Computed properties of SbGaO3 (Pm-3m)

This crystal was derived from BiGaO3 (P4mm) by replacing Bi by La, then replacing La by Sb.

The geometry is from HSE06 (VASP, 520 eV cutoff) under symmetry constraints. Single-point runs followed with RPA@r2SCAN (VASP). Values from r2SCAN (VASP) and the machine-learned potential MACE-MPA-0 follow a separate relaxation.

Computing times, on virtual CPUs of a shared Intel Xeon server
Method | k-points | One run
HSE06 (VASP) | 4×4×4 | 6.8 min on 2 CPUs
r2SCAN (VASP) | 6×6×6 | 52 s on 1 CPU
mBJ (VASP) | 6×6×6 | 36 s on 1 CPU
mBEEF (VASP) | 6×6×6 | 44 s on 1 CPU
DD-r2SCANH (VASP) | 4×4×4 | 86 s on 4 CPUs
RPA@r2SCAN (VASP) | n/a | 31 min on 8 CPUs
MACE-MPA-0 | n/a | under 1 s on 1 CPU
One run is the wall time to compute the 5-atom cell from scratch, at fixed geometry with those k-points, plus any analysis of its bands, orbitals and charges, which differs between methods. One run of DD-r2SCANH (VASP) leaves out the run for its permittivity. Semilocal runs correct the energies, forces and stresses of HSE06 (VASP) for a coarse k-mesh, and a single run's time leaves them out. The RPA's time for a cell covers about twenty starts of its program, on the primitive cell and several k-meshes, which count as one run.

A machine-learned potential finds that this structure, once disturbed, distorts and gains at least 361 meV per atom. Spin-orbit coupling is left out of the properties listed below, though the crystal holds Sb. The RPA's numerical error is about 5 meV per atom in a crystal with a clear gap and 15 in one without, or at times three times that, so it doesn't resolve smaller differences. The HSE06 k-mesh is coarse, which can put its gap about 0.05 eV off.

Cubic, Pm-3m (No. 221), with a = 3.816 Å
O 3c (0, 1/2, 1/2)
Ga 1b (1/2, 1/2, 1/2)
Sb 1a (0, 0, 0)

Ga has 6 O at 1.91 Å.

At 0 K, PBEsol in the program Quantum ESPRESSO finds it unstable, with imaginary vibration at the zone centre (down to 279i cm⁻¹).

Property | Method and value
Band gap (eV) | HSE06 gives 2.01, r2SCAN gives 1.33
Formation energy (eV/atom) | HSE06 gives −1.116, r2SCAN gives −1.288, RPA@r2SCAN gives −1.286, MACE-MPA-0 gives −1.309
Volume per atom (Å³) | HSE06 gives 11.11, r2SCAN gives 11.25, MACE-MPA-0 gives 11.77
Bulk modulus (GPa) | MACE-MPA-0 gives 182
Harmonic-mean electron mass (m_e) | r2SCAN gives 0.182
Shear modulus (GPa) | MACE-MPA-0 gives 76
Debye temperature from elasticity (K) | MACE-MPA-0 gives 491
Highest TO phonon at Γ (cm⁻¹) | MACE-MPA-0 gives 646

In HSE06 the valence edge is mainly O p; the conduction edge is mainly Sb p.